Relaxed structures: CoNi3Si8

In CoNi3Si8, one Ni atom in 6 was replaced by Mn, Ag or Pt. All runs used one cell of 24 atoms, in which the atoms and the lattice relaxed.

Mn substituting for Ni in CoNi3Si8 (Pm-3m), 1 in 6, relaxed in PBE (VASP):
{"group": "I4/mmm", "cell": {"a": 7.649, "c": 10.781}, "sites": [["Co", "4c", 0, 0.5, 0], ["Mn", "2b", 0, 0, 0.5], ["Ni", "2a", 0, 0, 0], ["Ni", "8f", 0.25, 0.25, 0.25], ["Si", "16n", 0, 0.2492, 0.3778], ["Si", "16n", 0, 0.2537, 0.1249]]}

Ag substituting for Ni in CoNi3Si8 (Pm-3m), 1 in 6, relaxed in PBE (VASP):
{"group": "I4/mmm", "cell": {"a": 7.803, "c": 10.872}, "sites": [["Ag", "2b", 0, 0, 0.5], ["Co", "4c", 0, 0.5, 0], ["Ni", "2a", 0, 0, 0], ["Ni", "8f", 0.25, 0.25, 0.25], ["Si", "16n", 0, 0.25, 0.1232], ["Si", "16n", 0, 0.2661, 0.3692]]}

Pt substituting for Ni in CoNi3Si8 (Pm-3m), 1 in 6, relaxed in PBE (VASP):
{"group": "I4/mmm", "cell": {"a": 7.767, "c": 10.799}, "sites": [["Co", "4c", 0, 0.5, 0], ["Ni", "2a", 0, 0, 0], ["Ni", "8f", 0.25, 0.25, 0.25], ["Pt", "2b", 0, 0, 0.5], ["Si", "16n", 0, 0.2514, 0.1238], ["Si", "16n", 0, 0.2617, 0.3715]]}
